Zn4TeSe3 (I4mm)

Zn4TeSe3 was derived from CoTe (P4/nmm) by replacing Co by Zn, then replacing 75% of the Te by Se in an ordered pattern.

Structure relaxed by r2SCAN+rVV10 in our DFT code. Also run on that structure: the hybrid HSE06 (VASP). Relaxed separately: rVV10 (our DFT code) and r2SCAN+rVV10+SOC (our DFT code).

Computing times, on virtual CPUs of a shared AMD EPYC server
Method | k-points | One run
r2SCAN+rVV10 (our DFT code) | 5×5×5 | 46 s on 1 CPU
rVV10 (our DFT code) | 5×5×5 | 27 s on 1 CPU
r2SCAN+rVV10+SOC (our DFT code) | 5×5×5 | 1.8 min on 2 CPUs
TASK (GPAW) | 5×5×5 | not given
HSE06 (VASP) | 3×3×3 | not given
One run is the wall time to compute the 8-atom cell from scratch, at fixed geometry with those k-points, plus any analysis of its bands, orbitals and charges, which differs between methods.

The crystal is tetragonal (I4mm). Its primitive cell in extended XYZ format, in Å:
8
Lattice="-4.1024 4.1024 0 -4.1024 -4.1024 0 4.1024 0 5.6588" pbc="T T T"
Zn 0 -0.014 0.029
Zn -4.102 0.014 0.029
Zn -2.037 -2.051 0.029
Zn -2.065 2.051 0.029
Se -6.154 0 1.486
Se -2.051 0 1.486
Se 0 2.051 4.238
Te 0 -2.051 3.993

Property | r2SCAN+rVV10 | HSE06 | rVV10 | r2SCAN+rVV10+SOC
Band gap (eV) | 1.83 | 2.45 | 1.08 | 1.66
Formation energy (eV/atom) | −0.569 | n/a | −0.436 | −0.565
Volume per atom (Å³) | 23.81 | n/a | 24.48 | 23.81
Bulk modulus (GPa) | 25 | n/a | 26 | n/a
Harmonic-mean electron mass (m_e) | 0.317 | n/a | 0.305 | 0.318
Harmonic-mean hole mass (m_e) | 0.39 | n/a | 0.29 | 0.36
Shear modulus (GPa) | 17 | n/a | 16 | n/a

In r2SCAN+rVV10 the gap is direct in this ordered cell; the valence edge is mainly Se p and Te p; the conduction edge is mainly Zn s.

At 0 K, rVV10 finds no imaginary vibration at the zone centre. Its r2SCAN+rVV10 energy of mixing from ZnTe and ZnSe in the P4/nmm structure is +6 meV/atom.